MnFeAuAl3 (I4/mmm)

This crystal was built from Fe2AgAl3 (P4/mmm) by replacing 50% of the Fe by Mn in an ordered pattern, then replacing Ag by Au.

Structure relaxed by PBEsol in our DFT code. Relaxed separately: the hybrid HSE06 (our DFT code) and the machine-learned potential PET-OMat-S.

Computing times, on virtual CPUs of a shared AMD EPYC server
Method | k-points | One run
PBEsol (our DFT code) | 8×8×8 | 1.7 min on 1 CPU
SCAN+rVV10 (VASP) | 8×8×8 | not given
HSE06 (our DFT code) | 8×8×8 | 61 s on 16 CPUs
PET-OMat-S | n/a | under 1 s on 1 CPU
PBEsol+DMFT (w2dynamics) | 8×8×8 | not given
One run is the wall time to compute the 12-atom cell from scratch, at fixed geometry with those k-points, plus any analysis of its bands, orbitals and charges, which differs between methods. DMFT's k-points and times are for primitive cells, which can have fewer atoms, and one run covers its bands and all the iterations of its loop.

A machine-learned potential finds that this structure, once disturbed, distorts and gains at least 5 meV per atom. PBEsol: This metal's shear constants change too much with the k-mesh or smearing to give. The formation energy's elemental references include antiferromagnetic fcc Mn. HSE06 tends to make a metal's bands too wide and its moments too large, so a GGA is often nearer to measurement. Bulk MnFeAuAl3 was computed with parallel spins. At its relaxed geometry under PBEsol, the lower of two antiparallel starts ends within 15 meV per magnetic atom, so the true order is left open.

The crystal is tetragonal, I4/mmm (No. 139), with a = 4.123 Å, c = 18.594 Å. Its sites are Al 4d (0, 1/2, 1/4), 8g (0, 1/2, 0.0997); Mn 4e (0, 0, 0.1741); Fe 4e (0, 0, 0.3262); Au 2a (0, 0, 0), 2b (0, 0, 1/2).

Method | Formation energy (eV/atom) | Spin moment per atom (μB) | Volume per atom (Å³) | Bulk modulus (GPa)
PBEsol | −0.299 | 0.34 | 13.17 | 139
HSE06 | n/a | 1.00 | n/a | n/a
PET-OMat-S | −0.300 | n/a | 13.79 | 129

It has no band gap in PBEsol, and the states at the Fermi level are mainly Mn d and Fe d. It has none in HSE06 either. r2SCAN in our DFT code has no result, as it relaxes the parent to another structure. r2SCAN in the program VASP has no result, as it relaxes the parent to another structure. Dynamical mean-field theory (PBEsol+DMFT in w2dynamics; U = 6.6 eV and J = 0.82 eV on Fe d; U = 6 eV and J = 0.76 eV on Mn d) describes the paramagnet at 600 K. Such results depend on U and J. The paramagnet is a metal whose quasiparticles are damped, so its mass enhancement is rough. It has a mass enhancement of 2.4 and unscreened d moments of up to 1.6 μB.

At 0 K, PBEsol finds no imaginary vibration at the zone centre, though PET-OMat-S finds it unstable, with imaginary vibration at the zone centre (down to 43i cm⁻¹).